Crystal record: NaLiNb2Se4 (P-3m1)

The starting structure is a calculated one from the Open Quantum Materials Database.

VASP relaxed the cell in r2SCAN, with PBE PAW potentials (Li_sv, Na_pv, Se, Nb_sv), a 520 eV cutoff, Gaussian smearing of 0.02 eV. That geometry also served for the hybrid HSE06 (VASP). A copy was also relaxed with PBEsol (GPAW) and the machine-learned potential PET-MAD-S 1.6.

Computing times, on virtual CPUs of a shared Intel Xeon server
Method | k-points | One run
r2SCAN (VASP) | 8×8×2 | not given
r2SCAN (GPAW) | 8×8×2 | 2.6 min on 4 CPUs
PBEsol (GPAW) | 8×8×2 | 88 s on 2 CPUs
HSE06 (VASP) | 5×5×1 | not given
PET-MAD-S 1.6 | n/a | under 1 s on 1 CPU
One run is the wall time to compute the 8-atom cell from scratch, at fixed geometry with those k-points, plus any analysis of its bands, orbitals and charges, which differs between methods.

The crystal is trigonal (P-3m1). Its primitive cell in extended XYZ format, in Å:
8
Lattice="3.5425 0 0 -1.7713 3.0679 0 0 0 14.174" pbc="T T T"
Li 0 0 7.087
Na 0 0 0
Se 0 2.045 2.071
Se 1.771 1.023 12.103
Se 0 2.045 5.368
Se 1.771 1.023 8.806
Nb 0 0 3.717
Nb 0 0 10.457

Li has 6 Se at 2.67 Å.

At 0 K, PBEsol finds no imaginary vibration at the zone centre.

Property | r2SCAN | HSE06 | PBEsol | PET-MAD-S 1.6
Band gap (eV) | 0.70 | 0.99 | 0.49 | n/a
Formation energy (eV/atom) | −1.228 | n/a | −1.100 | −1.229
Volume per atom (Å³) | 19.26 | n/a | 18.78 | 19.31
Bulk modulus (GPa) | n/a | n/a | 72 | 68
Harmonic-mean electron mass (m_e) | 0.578 | n/a | 0.518 | n/a
Harmonic-mean hole mass (m_e) | 0.67 | n/a | 0.71 | n/a
Shear modulus (GPa) | n/a | n/a | 47 | 44
Debye temperature from elasticity (K) | n/a | n/a | 351 | 342
Highest TO phonon at Γ (cm⁻¹) | n/a | n/a | 372 | 309

In r2SCAN the gap is indirect; the valence edge is mainly Nb d; the conduction edge is mainly Nb d.